Crystal record: MoPtAgAl (F-43m)

MoPtAgAl was modelled from RuPtNiAl (F-43m; itself made from RuNiAl2 by substitution) by replacing Ni by Ag, then replacing Ru by Mo.

The geometry is from r2SCAN (our DFT code, 500 eV cutoff) under symmetry constraints. Values from the hybrid HSE06 (our DFT code) and PBEsol (our DFT code) follow a separate relaxation.

Computing times, on virtual CPUs of a shared AMD EPYC server
Method | k-points | One run
r2SCAN (our DFT code) | 10×10×10 | 58 s on 1 CPU
r2SCAN (GPAW) | 10×10×10 | not given
PBEsol (our DFT code) | 10×10×10 | 37 s on 1 CPU
LAK (VASP) | 10×10×10 | not given
HSE06 (our DFT code) | 8×8×8 | 92 s on 6 CPUs
RPA@PBEsol (VASP) | n/a | not given
PBEsol+DMFT (w2dynamics) | 16×16×16 | not given
One run is the wall time to compute the 4-atom cell from scratch, at fixed geometry with those k-points, plus any analysis of its bands, orbitals and charges, which differs between methods. The RPA's time for a cell covers about twenty starts of its program, on the primitive cell and several k-meshes, which count as one run. DMFT's k-points and times are for primitive cells, which can have fewer atoms, and one run covers its bands and all the iterations of its loop.

A machine-learned potential finds that this structure, once disturbed, distorts and gains at least 65 meV per atom. r2SCAN tends to overstate a metal's moments. The Fermi velocity is from interpolated bands, which at times puts it 10 to 20% too low. HSE06 tends to make a metal's bands too wide and its moments too large, so a GGA is often nearer to measurement. The density of states is a broadened average over interpolated bands, and can be 20% or more from the value at the Fermi level itself. The spins were started parallel, and another order may lie lower.

Formation energy (eV/atom): r2SCAN gives 0.019, HSE06 gives 0.008, PBEsol gives 0.023
Spin moment per atom (μB): r2SCAN gives 0.42, HSE06 gives 0.47, PBEsol gives 0.25
Volume per atom (Å³): r2SCAN gives 15.74, HSE06 gives 15.73, PBEsol gives 15.40
Density of states at E_F (states/eV per atom): r2SCAN gives 0.69, HSE06 gives 0.36, PBEsol gives 1.07
Highest phonon at Γ (cm⁻¹): HSE06 gives 244, PBEsol gives 238
Mean Fermi velocity (10⁵ m/s): r2SCAN gives 2.9, PBEsol gives 2.2

It has no band gap in r2SCAN, and the states at the Fermi level are mainly Mo d and Pt d. It has none in HSE06 either. Local-orbital PBEsol in the program CP2K has no result, as it failed a test of convergence. r2SCAN-L in the program VASP has no result, as it failed a test of convergence. Dynamical mean-field theory (PBEsol+DMFT in w2dynamics; U = 3.2 eV and J = 0.53 eV on Mo d) describes the paramagnet at 600 K. Such results depend on U and J. The paramagnet is a Fermi liquid. It has a mass enhancement of 1.4 and no large unscreened d moment.

At 0 K, PBEsol finds it unstable against strain. The RPA's numerical error is about 5 meV per atom in a crystal with a clear gap and 15 in one without (40 in a magnetic metal), or at times three times that, so it doesn't resolve smaller differences. In RPA@PBEsol (VASP), at the r2SCAN geometry and so with some strain energy, this crystal's formation energy from the elements is 0.025 eV/atom.

{"space_group": "F-43m (No. 216)", "abc_angstrom": [6.315, 6.315, 6.315], "angles": [90, 90, 90], "sites": [["Al", "4c", 0.25, 0.25, 0.25], ["Ag", "4a", 0, 0, 0], ["Mo", "4b", 0, 0, 0.5], ["Pt", "4d", 0.25, 0.25, 0.75]]}